Relaxed structures: Hg3Zn3S2Se4

In Hg3Zn3S2Se4, one Zn atom in 12 (site 2 of 3) was replaced by Al, Ga or Sb. All runs used one cell of 48 atoms, in which the atoms and the lattice relaxed.

Hg3Zn3S2Se4 (P3m1), relaxed in r2SCAN (our DFT code):
{"group": "P3m1", "cell": {"a": 4.108, "c": 20.441}, "sites": [["Hg", "1b", "1/3", "2/3", 0.6721], ["Hg", "1c", "2/3", "1/3", 0.4869], ["Hg", "1c", "2/3", "1/3", 0.8424], ["S", "1b", "1/3", "2/3", 0.4405], ["S", "1b", "1/3", "2/3", 0.7956], ["Se", "1b", "1/3", "2/3", 0.1302], ["Se", "1c", "2/3", "1/3", 0.2886], ["Se", "1c", "2/3", "1/3", 0.6161], ["Se", "1c", "2/3", "1/3", 0.9723], ["Zn", "1b", "1/3", "2/3", 0.0101], ["Zn", "1b", "1/3", "2/3", 0.3267], ["Zn", "1c", "2/3", "1/3", 0.1686]]}

Hg3Zn3S2Se4 (P3m1), relaxed in GAM (VASP):
{"group": "P3m1", "cell": {"a": 4.239, "c": 21.028}, "sites": [["Hg", "1b", "1/3", "2/3", 0.6721], ["Hg", "1c", "2/3", "1/3", 0.4861], ["Hg", "1c", "2/3", "1/3", 0.8413], ["S", "1b", "1/3", "2/3", 0.441], ["S", "1b", "1/3", "2/3", 0.7955], ["Se", "1b", "1/3", "2/3", 0.13], ["Se", "1c", "2/3", "1/3", 0.289], ["Se", "1c", "2/3", "1/3", 0.6167], ["Se", "1c", "2/3", "1/3", 0.9715], ["Zn", "1b", "1/3", "2/3", 0.01], ["Zn", "1b", "1/3", "2/3", 0.3279], ["Zn", "1c", "2/3", "1/3", 0.169]]}

Hg3Zn3S2Se4 (P3m1), relaxed in r2SCAN+D4 (our DFT code):
{"group": "P3m1", "cell": {"a": 4.09, "c": 20.381}, "sites": [["Hg", "1a", 0, 0, 0.1573], ["Hg", "1a", 0, 0, 0.5131], ["Hg", "1c", "2/3", "1/3", 0.3277], ["S", "1c", "2/3", "1/3", 0.2044], ["S", "1c", "2/3", "1/3", 0.5597], ["Se", "1a", 0, 0, 0.0276], ["Se", "1a", 0, 0, 0.3841], ["Se", "1a", 0, 0, 0.7116], ["Se", "1c", "2/3", "1/3", 0.8698], ["Zn", "1a", 0, 0, 0.8314], ["Zn", "1c", "2/3", "1/3", 0.6734], ["Zn", "1c", "2/3", "1/3", 0.9899]]}

Al substituting for Zn (site 2 of 3) in Hg3Zn3S2Se4 (P3m1), 1 in 12, relaxed in r2SCAN (our DFT code):
{"group": "P3m1", "cell": {"a": 8.224, "c": 20.606}, "sites": [["Al", "1a", 0, 0, 0.8305], ["Hg", "1a", 0, 0, 0.164], ["Hg", "1a", 0, 0, 0.5091], ["Hg", "1b", "1/3", "2/3", 0.327], ["Hg", "3d", 0.0007, 0.5003, 0.1587], ["Hg", "3d", 0.3365, 0.1682, 0.328], ["Hg", "3d", 0.5008, 0.0016, 0.5119], ["S", "1b", "1/3", "2/3", 0.2038], ["S", "1b", "1/3", "2/3", 0.5597], ["S", "3d", 0.3311, 0.1656, 0.561], ["S", "3d", 0.3359, 0.168, 0.2044], ["Se", "1a", 0, 0, 0.0295], ["Se", "1a", 0, 0, 0.3826], ["Se", "1a", 0, 0, 0.7139], ["Se", "1b", "1/3", "2/3", 0.8709], ["Se", "3d", 0.0009, 0.5005, 0.7116], ["Se", "3d", 0.0011, 0.5006, 0.3846], ["Se", "3d", 0.3272, 0.1636, 0.8693], ["Se", "3d", 0.5004, 0.0008, 0.0262], ["Zn", "1b", "1/3", "2/3", 0.6703], ["Zn", "1b", "1/3", "2/3", 0.9919], ["Zn", "3d", 0.0081, 0.504, 0.8289], ["Zn", "3d", 0.3301, 0.1651, 0.9928], ["Zn", "3d", 0.339, 0.1695, 0.6717]]}

Al substituting for Zn (site 2 of 3) in Hg3Zn3S2Se4 (P3m1), 1 in 12, relaxed in PBEsol (our DFT code):
{"group": "P3m1", "cell": {"a": 8.192, "c": 20.298}, "sites": [["Al", "1a", 0, 0, 0.8323], ["Hg", "1a", 0, 0, 0.1622], ["Hg", "1a", 0, 0, 0.5106], ["Hg", "1b", "1/3", "2/3", 0.3276], ["Hg", "3d", 0.0001, 0.5001, 0.1594], ["Hg", "3d", 0.3356, 0.1678, 0.3282], ["Hg", "3d", 0.5007, 0.0015, 0.5128], ["S", "1b", "1/3", "2/3", 0.2036], ["S", "1b", "1/3", "2/3", 0.5581], ["S", "3d", 0.3315, 0.1657, 0.5596], ["S", "3d", 0.3347, 0.1673, 0.2041], ["Se", "1a", 0, 0, 0.0289], ["Se", "1a", 0, 0, 0.3824], ["Se", "1a", 0, 0, 0.7129], ["Se", "1b", "1/3", "2/3", 0.8704], ["Se", "3d", 0.0008, 0.5004, 0.3839], ["Se", "3d", 0.0012, 0.5006, 0.7107], ["Se", "3d", 0.3311, 0.1655, 0.8689], ["Se", "3d", 0.5003, 0.0006, 0.0271], ["Zn", "1b", "1/3", "2/3", 0.6707], ["Zn", "1b", "1/3", "2/3", 0.9922], ["Zn", "3d", 0.0068, 0.5034, 0.8298], ["Zn", "3d", 0.3313, 0.1657, 0.9927], ["Zn", "3d", 0.338, 0.169, 0.6723]]}

Al substituting for Zn (site 2 of 3) in Hg3Zn3S2Se4 (P3m1), 1 in 12, relaxed in GAM (VASP):
{"group": "P3m1", "cell": {"a": 8.494, "c": 21.147}, "sites": [["Al", "1a", 0, 0, 0.8298], ["Hg", "1a", 0, 0, 0.1653], ["Hg", "1a", 0, 0, 0.5115], ["Hg", "1b", "1/3", "2/3", 0.3279], ["Hg", "3d", 0.3348, 0.1674, 0.3299], ["Hg", "3d", 0.5002, 0.0004, 0.161], ["Hg", "3d", 0.5003, 0.0005, 0.5122], ["S", "1b", "1/3", "2/3", 0.2036], ["S", "1b", "1/3", "2/3", 0.559], ["S", "3d", 0.3322, 0.1661, 0.5602], ["S", "3d", 0.3349, 0.1674, 0.205], ["Se", "1a", 0, 0, 0.0304], ["Se", "1a", 0, 0, 0.3835], ["Se", "1a", 0, 0, 0.7144], ["Se", "1b", "1/3", "2/3", 0.8702], ["Se", "3d", 0.0007, 0.5003, 0.7101], ["Se", "3d", 0.0013, 0.5007, 0.3838], ["Se", "3d", 0.3221, 0.161, 0.8682], ["Se", "3d", 0.5005, 0.001, 0.027], ["Zn", "1b", "1/3", "2/3", 0.6686], ["Zn", "1b", "1/3", "2/3", 0.9926], ["Zn", "3d", 0.0107, 0.5053, 0.8271], ["Zn", "3d", 0.3295, 0.1647, 0.9932], ["Zn", "3d", 0.3395, 0.1698, 0.6699]]}

Al substituting for Zn (site 2 of 3) in Hg3Zn3S2Se4 (P3m1), 1 in 12, relaxed in r2SCAN+D4 (our DFT code):
{"group": "P3m1", "cell": {"a": 8.186, "c": 20.535}, "sites": [["Al", "1a", 0, 0, 0.8308], ["Hg", "1a", 0, 0, 0.1637], ["Hg", "1a", 0, 0, 0.5087], ["Hg", "1b", "1/3", "2/3", 0.3266], ["Hg", "3d", 0.0006, 0.5003, 0.1581], ["Hg", "3d", 0.3372, 0.1686, 0.3278], ["Hg", "3d", 0.5009, 0.0019, 0.5121], ["S", "1b", "1/3", "2/3", 0.2036], ["S", "1b", "1/3", "2/3", 0.5598], ["S", "3d", 0.3307, 0.1653, 0.5612], ["S", "3d", 0.3362, 0.1681, 0.2044], ["Se", "1a", 0, 0, 0.0295], ["Se", "1a", 0, 0, 0.3824], ["Se", "1a", 0, 0, 0.714], ["Se", "1b", "1/3", "2/3", 0.8708], ["Se", "3d", 0.001, 0.5005, 0.7117], ["Se", "3d", 0.0015, 0.5008, 0.3849], ["Se", "3d", 0.3278, 0.1639, 0.8693], ["Se", "3d", 0.5004, 0.0008, 0.026], ["Zn", "1b", "1/3", "2/3", 0.6706], ["Zn", "1b", "1/3", "2/3", 0.9918], ["Zn", "3d", 0.0077, 0.5038, 0.8291], ["Zn", "3d", 0.33, 0.165, 0.9927], ["Zn", "3d", 0.3387, 0.1693, 0.672]]}

Al substituting for Zn (site 2 of 3) in Hg3Zn3S2Se4 (P3m1), 1 in 12, relaxed in HSE06 (our DFT code):
{"group": "P3m1", "cell": {"a": 8.276, "c": 20.506}, "sites": [["Al", "1a", 0, 0, 0.8314], ["Hg", "1a", 0, 0, 0.1643], ["Hg", "1a", 0, 0, 0.5101], ["Hg", "1b", "1/3", "2/3", 0.3285], ["Hg", "3d", 0.0003, 0.5001, 0.161], ["Hg", "3d", 0.3349, 0.1674, 0.329], ["Hg", "3d", 0.5006, 0.0011, 0.5116], ["S", "1b", "1/3", "2/3", 0.2042], ["S", "1b", "1/3", "2/3", 0.5569], ["S", "3d", 0.3319, 0.166, 0.5585], ["S", "3d", 0.3347, 0.1674, 0.2046], ["Se", "1a", 0, 0, 0.0302], ["Se", "1a", 0, 0, 0.3822], ["Se", "1a", 0, 0, 0.7136], ["Se", "1b", "1/3", "2/3", 0.8706], ["Se", "3d", 0.0005, 0.5002, 0.3831], ["Se", "3d", 0.0011, 0.5005, 0.7104], ["Se", "3d", 0.3268, 0.1634, 0.8687], ["Se", "3d", 0.5004, 0.0008, 0.0279], ["Zn", "1b", "1/3", "2/3", 0.6693], ["Zn", "1b", "1/3", "2/3", 0.9929], ["Zn", "3d", 0.0076, 0.5038, 0.8293], ["Zn", "3d", 0.3308, 0.1654, 0.9936], ["Zn", "3d", 0.3386, 0.1693, 0.671]]}

Ga substituting for Zn (site 2 of 3) in Hg3Zn3S2Se4 (P3m1), 1 in 12, relaxed in r2SCAN (our DFT code):
{"group": "P3m1", "cell": {"a": 8.237, "c": 20.521}, "sites": [["Ga", "1a", 0, 0, 0.832], ["Hg", "1a", 0, 0, 0.1611], ["Hg", "1a", 0, 0, 0.5107], ["Hg", "1b", "1/3", "2/3", 0.3286], ["Hg", "3d", 0.0013, 0.5007, 0.1589], ["Hg", "3d", 0.3344, 0.1672, 0.3277], ["Hg", "3d", 0.5007, 0.0014, 0.5122], ["S", "1b", "1/3", "2/3", 0.2047], ["S", "1b", "1/3", "2/3", 0.559], ["S", "3d", 0.3319, 0.166, 0.5604], ["S", "3d", 0.3346, 0.1673, 0.204], ["Se", "1a", 0, 0, 0.0281], ["Se", "1a", 0, 0, 0.3831], ["Se", "1a", 0, 0, 0.7122], ["Se", "1b", "1/3", "2/3", 0.8702], ["Se", "3d", 0.0011, 0.5006, 0.7113], ["Se", "3d", 0.3348, 0.1674, 0.8696], ["Se", "3d", 0.5001, 0.0002, 0.027], ["Se", "3d", 0.5002, 0.0005, 0.3841], ["Zn", "1b", "1/3", "2/3", 0.6708], ["Zn", "1b", "1/3", "2/3", 0.9913], ["Zn", "3d", 0.0053, 0.5026, 0.8297], ["Zn", "3d", 0.3323, 0.1662, 0.9922], ["Zn", "3d", 0.3382, 0.1691, 0.6723]]}

Ga substituting for Zn (site 2 of 3) in Hg3Zn3S2Se4 (P3m1), 1 in 12, relaxed in PBEsol (our DFT code):
{"group": "P3m1", "cell": {"a": 8.189, "c": 20.317}, "sites": [["Ga", "1a", 0, 0, 0.8324], ["Hg", "1a", 0, 0, 0.1611], ["Hg", "1a", 0, 0, 0.5111], ["Hg", "1b", "1/3", "2/3", 0.3284], ["Hg", "3d", 0.0008, 0.5004, 0.1597], ["Hg", "3d", 0.3345, 0.1672, 0.328], ["Hg", "3d", 0.5006, 0.0013, 0.5125], ["S", "1b", "1/3", "2/3", 0.2045], ["S", "1b", "1/3", "2/3", 0.5579], ["S", "3d", 0.332, 0.166, 0.5592], ["S", "3d", 0.3341, 0.1671, 0.2042], ["Se", "1a", 0, 0, 0.0285], ["Se", "1a", 0, 0, 0.3828], ["Se", "1a", 0, 0, 0.711], ["Se", "1b", "1/3", "2/3", 0.8703], ["Se", "3d", 0.0012, 0.5006, 0.7106], ["Se", "3d", 0.3371, 0.1685, 0.8698], ["Se", "3d", 0.5001, 0.0001, 0.3836], ["Se", "3d", 0.5001, 0.0001, 0.0279], ["Zn", "1b", "1/3", "2/3", 0.6706], ["Zn", "1b", "1/3", "2/3", 0.9918], ["Zn", "3d", 0.0049, 0.5024, 0.8299], ["Zn", "3d", 0.3329, 0.1664, 0.9926], ["Zn", "3d", 0.3376, 0.1688, 0.672]]}

Ga substituting for Zn (site 2 of 3) in Hg3Zn3S2Se4 (P3m1), 1 in 12, relaxed in GAM (VASP):
{"group": "P3m1", "cell": {"a": 8.505, "c": 21.099}, "sites": [["Ga", "1a", 0, 0, 0.8304], ["Hg", "1a", 0, 0, 0.1625], ["Hg", "1a", 0, 0, 0.5121], ["Hg", "1b", "1/3", "2/3", 0.3301], ["Hg", "3d", 0.001, 0.5005, 0.1612], ["Hg", "3d", 0.3334, 0.1667, 0.329], ["Hg", "3d", 0.5001, 0.0002, 0.5124], ["S", "1b", "1/3", "2/3", 0.2051], ["S", "1b", "1/3", "2/3", 0.5587], ["S", "3d", 0.3328, 0.1664, 0.5595], ["S", "3d", 0.3338, 0.1669, 0.2045], ["Se", "1a", 0, 0, 0.029], ["Se", "1a", 0, 0, 0.3833], ["Se", "1a", 0, 0, 0.7114], ["Se", "1b", "1/3", "2/3", 0.87], ["Se", "3d", 0.0007, 0.5004, 0.7102], ["Se", "3d", 0.3321, 0.166, 0.8691], ["Se", "3d", 0.5001, 0.0002, 0.0281], ["Se", "3d", 0.5003, 0.0007, 0.3835], ["Zn", "1b", "1/3", "2/3", 0.6693], ["Zn", "1b", "1/3", "2/3", 0.9918], ["Zn", "3d", 0.0067, 0.5034, 0.8284], ["Zn", "3d", 0.3322, 0.1661, 0.993], ["Zn", "3d", 0.3396, 0.1698, 0.67]]}

Ga substituting for Zn (site 2 of 3) in Hg3Zn3S2Se4 (P3m1), 1 in 12, relaxed in r2SCAN+D4 (our DFT code):
{"group": "P3m1", "cell": {"a": 8.199, "c": 20.461}, "sites": [["Ga", "1a", 0, 0, 0.8321], ["Hg", "1a", 0, 0, 0.1608], ["Hg", "1a", 0, 0, 0.5102], ["Hg", "1b", "1/3", "2/3", 0.328], ["Hg", "3d", 0.0011, 0.5005, 0.1585], ["Hg", "3d", 0.3352, 0.1676, 0.3275], ["Hg", "3d", 0.5008, 0.0016, 0.5124], ["S", "1b", "1/3", "2/3", 0.2045], ["S", "1b", "1/3", "2/3", 0.5592], ["S", "3d", 0.3315, 0.1658, 0.5606], ["S", "3d", 0.3347, 0.1673, 0.2041], ["Se", "1a", 0, 0, 0.0281], ["Se", "1a", 0, 0, 0.3829], ["Se", "1a", 0, 0, 0.7124], ["Se", "1b", "1/3", "2/3", 0.8703], ["Se", "3d", 0.0011, 0.5006, 0.7114], ["Se", "3d", 0.3351, 0.1676, 0.8697], ["Se", "3d", 0.5, 0, 0.3843], ["Se", "3d", 0.5001, 0.0002, 0.0269], ["Zn", "1b", "1/3", "2/3", 0.671], ["Zn", "1b", "1/3", "2/3", 0.9912], ["Zn", "3d", 0.0051, 0.5026, 0.8298], ["Zn", "3d", 0.3323, 0.1661, 0.9921], ["Zn", "3d", 0.338, 0.169, 0.6725]]}

Ga substituting for Zn (site 2 of 3) in Hg3Zn3S2Se4 (P3m1), 1 in 12, relaxed in HSE06 (our DFT code):
{"group": "P3m1", "cell": {"a": 8.278, "c": 20.504}, "sites": [["Ga", "1a", 0, 0, 0.8312], ["Hg", "1a", 0, 0, 0.1635], ["Hg", "1a", 0, 0, 0.5104], ["Hg", "1b", "1/3", "2/3", 0.3291], ["Hg", "3d", 0.0009, 0.5004, 0.1611], ["Hg", "3d", 0.3341, 0.1671, 0.3287], ["Hg", "3d", 0.5005, 0.0009, 0.5113], ["S", "1b", "1/3", "2/3", 0.2046], ["S", "1b", "1/3", "2/3", 0.5568], ["S", "3d", 0.3324, 0.1662, 0.5581], ["S", "3d", 0.3344, 0.1672, 0.2044], ["Se", "1a", 0, 0, 0.0298], ["Se", "1a", 0, 0, 0.3823], ["Se", "1a", 0, 0, 0.7117], ["Se", "1b", "1/3", "2/3", 0.8706], ["Se", "3d", 0.0012, 0.5006, 0.7104], ["Se", "3d", 0.3313, 0.1656, 0.8696], ["Se", "3d", 0.5001, 0.0002, 0.3829], ["Se", "3d", 0.5002, 0.0005, 0.0284], ["Zn", "1b", "1/3", "2/3", 0.6694], ["Zn", "1b", "1/3", "2/3", 0.9928], ["Zn", "3d", 0.0061, 0.503, 0.8296], ["Zn", "3d", 0.3318, 0.1659, 0.9938], ["Zn", "3d", 0.3389, 0.1695, 0.6708]]}

Sb substituting for Zn (site 2 of 3) in Hg3Zn3S2Se4 (P3m1), 1 in 12, relaxed in r2SCAN (our DFT code):
{"group": "P3m1", "cell": {"a": 8.322, "c": 20.464}, "sites": [["Hg", "1a", 0, 0, 0.1562], ["Hg", "1a", 0, 0, 0.5131], ["Hg", "1b", "1/3", "2/3", 0.332], ["Hg", "3d", 0.0016, 0.5008, 0.1637], ["Hg", "3d", 0.329, 0.1645, 0.327], ["Hg", "3d", 0.5005, 0.001, 0.5104], ["S", "1b", "1/3", "2/3", 0.2062], ["S", "1b", "1/3", "2/3", 0.5562], ["S", "3d", 0.3308, 0.1654, 0.2026], ["S", "3d", 0.3342, 0.1671, 0.5585], ["Sb", "1a", 0, 0, 0.843], ["Se", "1a", 0, 0, 0.0214], ["Se", "1a", 0, 0, 0.3839], ["Se", "1a", 0, 0, 0.7086], ["Se", "1b", "1/3", "2/3", 0.87], ["Se", "3d", 0.0024, 0.5012, 0.7092], ["Se", "3d", 0.0028, 0.5014, 0.0299], ["Se", "3d", 0.3744, 0.1872, 0.8729], ["Se", "3d", 0.5019, 0.0039, 0.3819], ["Zn", "1b", "1/3", "2/3", 0.6682], ["Zn", "1b", "1/3", "2/3", 0.993], ["Zn", "3d", 0.0088, 0.5044, 0.8276], ["Zn", "3d", 0.3402, 0.1701, 0.6705], ["Zn", "3d", 0.3418, 0.1709, 0.9952]]}

Sb substituting for Zn (site 2 of 3) in Hg3Zn3S2Se4 (P3m1), 1 in 12, relaxed in PBEsol (our DFT code):
{"group": "P3m1", "cell": {"a": 8.267, "c": 20.264}, "sites": [["Hg", "1a", 0, 0, 0.1577], ["Hg", "1a", 0, 0, 0.5129], ["Hg", "1b", "1/3", "2/3", 0.3323], ["Hg", "3d", 0.0025, 0.5012, 0.1637], ["Hg", "3d", 0.3295, 0.1647, 0.327], ["Hg", "3d", 0.5008, 0.0016, 0.5109], ["S", "1b", "1/3", "2/3", 0.2065], ["S", "1b", "1/3", "2/3", 0.5548], ["S", "3d", 0.3315, 0.1658, 0.2025], ["S", "3d", 0.3337, 0.1668, 0.5575], ["Sb", "1a", 0, 0, 0.8449], ["Se", "1a", 0, 0, 0.0223], ["Se", "1a", 0, 0, 0.3832], ["Se", "1a", 0, 0, 0.7087], ["Se", "1b", "1/3", "2/3", 0.8703], ["Se", "3d", 0.0025, 0.5013, 0.7083], ["Se", "3d", 0.0029, 0.5015, 0.0304], ["Se", "3d", 0.3766, 0.1883, 0.8732], ["Se", "3d", 0.5021, 0.0042, 0.3816], ["Zn", "1b", "1/3", "2/3", 0.6676], ["Zn", "1b", "1/3", "2/3", 0.9935], ["Zn", "3d", 0.01, 0.505, 0.8272], ["Zn", "3d", 0.3383, 0.1692, 0.6706], ["Zn", "3d", 0.3415, 0.1708, 0.9955]]}

Sb substituting for Zn (site 2 of 3) in Hg3Zn3S2Se4 (P3m1), 1 in 12, relaxed in GAM (VASP):
{"group": "P3m1", "cell": {"a": 8.577, "c": 21.125}, "sites": [["Hg", "1a", 0, 0, 0.1623], ["Hg", "1a", 0, 0, 0.5126], ["Hg", "1b", "1/3", "2/3", 0.3328], ["Hg", "3d", 0.0027, 0.5013, 0.1635], ["Hg", "3d", 0.331, 0.1655, 0.3287], ["Hg", "3d", 0.5007, 0.0015, 0.5111], ["S", "1b", "1/3", "2/3", 0.2064], ["S", "1b", "1/3", "2/3", 0.5563], ["S", "3d", 0.3329, 0.1664, 0.2037], ["S", "3d", 0.3339, 0.1669, 0.5589], ["Sb", "1a", 0, 0, 0.8361], ["Se", "1a", 0, 0, 0.0259], ["Se", "1a", 0, 0, 0.3834], ["Se", "1a", 0, 0, 0.7078], ["Se", "1b", "1/3", "2/3", 0.8691], ["Se", "3d", 0.0019, 0.5009, 0.0296], ["Se", "3d", 0.002, 0.501, 0.7091], ["Se", "3d", 0.3656, 0.1828, 0.8717], ["Se", "3d", 0.5014, 0.0028, 0.3825], ["Zn", "1b", "1/3", "2/3", 0.6658], ["Zn", "1b", "1/3", "2/3", 0.9921], ["Zn", "3d", 0.0071, 0.5036, 0.8269], ["Zn", "3d", 0.3382, 0.1691, 0.9953], ["Zn", "3d", 0.3458, 0.1729, 0.6688]]}

Sb substituting for Zn (site 2 of 3) in Hg3Zn3S2Se4 (P3m1), 1 in 12, relaxed in r2SCAN+D4 (our DFT code):
{"group": "P3m1", "cell": {"a": 8.273, "c": 20.381}, "sites": [["Hg", "1a", 0, 0, 0.1457], ["Hg", "1a", 0, 0, 0.5157], ["Hg", "1b", "1/3", "2/3", 0.3306], ["Hg", "3d", 0.3272, 0.1636, 0.3272], ["Hg", "3d", 0.5, 0.0001, 0.5103], ["Hg", "3d", 0.5018, 0.0036, 0.1659], ["S", "1b", "1/3", "2/3", 0.2057], ["S", "1b", "1/3", "2/3", 0.556], ["S", "3d", 0.3252, 0.1626, 0.2035], ["S", "3d", 0.3359, 0.1679, 0.5578], ["Sb", "1a", 0, 0, 0.8535], ["Se", "1a", 0, 0, 0.0136], ["Se", "1a", 0, 0, 0.3856], ["Se", "1a", 0, 0, 0.709], ["Se", "1b", "1/3", "2/3", 0.8703], ["Se", "3d", 0.0017, 0.5009, 0.7081], ["Se", "3d", 0.0034, 0.5017, 0.0319], ["Se", "3d", 0.3788, 0.1894, 0.873], ["Se", "3d", 0.5016, 0.0031, 0.3817], ["Zn", "1b", "1/3", "2/3", 0.6689], ["Zn", "1b", "1/3", "2/3", 0.9932], ["Zn", "3d", 0.0094, 0.5047, 0.8264], ["Zn", "3d", 0.3322, 0.1661, 0.6709], ["Zn", "3d", 0.349, 0.1745, 0.9942]]}

Sb substituting for Zn (site 2 of 3) in Hg3Zn3S2Se4 (P3m1), 1 in 12, relaxed in HSE06 (our DFT code):
{"group": "P3m1", "cell": {"a": 8.361, "c": 20.423}, "sites": [["Hg", "1a", 0, 0, 0.1586], ["Hg", "1a", 0, 0, 0.5117], ["Hg", "1b", "1/3", "2/3", 0.3324], ["Hg", "3d", 0.0014, 0.5007, 0.1648], ["Hg", "3d", 0.331, 0.1655, 0.3283], ["Hg", "3d", 0.501, 0.0019, 0.5106], ["S", "1b", "1/3", "2/3", 0.2062], ["S", "1b", "1/3", "2/3", 0.5538], ["S", "3d", 0.331, 0.1655, 0.2031], ["S", "3d", 0.333, 0.1665, 0.5567], ["Sb", "1a", 0, 0, 0.8451], ["Se", "1a", 0, 0, 0.0225], ["Se", "1a", 0, 0, 0.3821], ["Se", "1a", 0, 0, 0.7108], ["Se", "1b", "1/3", "2/3", 0.8699], ["Se", "3d", 0.0025, 0.5013, 0.0309], ["Se", "3d", 0.0026, 0.5013, 0.7081], ["Se", "3d", 0.3737, 0.1869, 0.8725], ["Se", "3d", 0.5014, 0.0029, 0.3812], ["Zn", "1b", "1/3", "2/3", 0.6667], ["Zn", "1b", "1/3", "2/3", 0.9937], ["Zn", "3d", 0.009, 0.5045, 0.8272], ["Zn", "3d", 0.3391, 0.1696, 0.6699], ["Zn", "3d", 0.3418, 0.1709, 0.9956]]}
